Relaxed structures: WMoSe4

One point defect at a time was put into WMoSe4: Se vacancy (next to 1 Mo and 2 W); Mo-on-W antisite; W interstitial. The perfect cell has 24 atoms. Its lattice was held, and the atoms relaxed.

A neutral Se vacancy (next to 1 Mo and 2 W) in WMoSe4 (Pmma), 24-atom cell, relaxed in PBE+D3(BJ) (GPAW):
23
Lattice="0 6.5544 0 0 -3.2772 -5.677 -12.7399 0 0" pbc="T T T"
Se -1.544 -1.671 -4.744
W -9.542 -1.639 -4.737
Se -4.869 -1.628 -4.734
W -9.542 1.639 -4.737
Se -4.869 1.628 -4.734
Se -1.544 1.671 -4.744
Se -11.222 0 -3.783
Se -7.866 0 -3.782
Mo -3.199 0 -3.793
Se -11.223 3.277 -3.786
Se -7.865 3.277 -3.777
Mo -3.201 3.277 -3.711
Mo -9.543 0 -1.887
Se -4.858 0 -1.894
Se -1.544 0 -1.858
Mo -9.55 3.277 -1.887
Se -1.47 3.277 -1.897
Se -7.864 1.643 -0.951
W -3.192 1.711 -0.974
W -3.192 4.843 -0.974
Se -7.864 4.911 -0.951
Se -11.225 1.636 -0.947
Se -11.225 4.918 -0.947

A neutral Mo-on-W antisite in WMoSe4 (Pmma), 24-atom cell, relaxed in PBE+D3(BJ) (GPAW):
{"group": "Amm2", "cell": {"a": 12.74, "b": 6.554, "c": 11.354}, "sites": [["Mo", "2a", 0, 0, 0.3329], ["Mo", "4d", 0, 0.2493, 0.0836], ["Mo", "4e", 0.5, 0.25, 0.4162], ["Se", "4c", 0.1315, 0, 0.6665], ["Se", "4c", 0.1316, 0, 0.1667], ["Se", "4c", 0.3681, 0, 0.8335], ["Se", "4c", 0.3681, 0, 0.3335], ["Se", "8f", 0.1315, 0.2498, 0.4168], ["Se", "8f", 0.3683, 0.25, 0.0831], ["W", "2a", 0, 0, 0.8334], ["W", "2b", 0.5, 0, 0.1671], ["W", "2b", 0.5, 0, 0.6671]]}

A neutral W interstitial in WMoSe4 (Pmma), 24-atom cell, relaxed in PBE+D3(BJ) (GPAW):
25
Lattice="0 6.5544 0 0 -3.2772 -5.677 -12.7399 0 0" pbc="T T T"
Se -4.986 -0.852 -5.183
Se -1.455 -0.852 -5.18
Se -1.576 2.425 -5.192
Se -4.924 2.425 -5.104
Mo -3.214 -2.402 -4.299
Mo -3.214 0.698 -4.299
W -9.65 0.864 -4.204
W -9.65 3.986 -4.204
Se -7.956 -0.852 -3.371
Se -11.279 -0.852 -3.279
Se -11.391 2.425 -3.288
Se -7.895 2.425 -3.291
Se -4.905 0.855 -2.387
Se -4.905 3.995 -2.387
Se -1.583 0.779 -2.344
Se -1.583 4.072 -2.344
Mo -9.647 2.425 -1.481
Mo -9.596 5.702 -1.392
W -6.422 5.702 -1.404
W -3.259 5.702 -1.391
W -3.212 2.425 -1.288
Se -11.287 0.774 -0.464
Se -11.287 4.076 -0.464
Se -7.939 0.854 -0.416
Se -7.939 3.996 -0.416
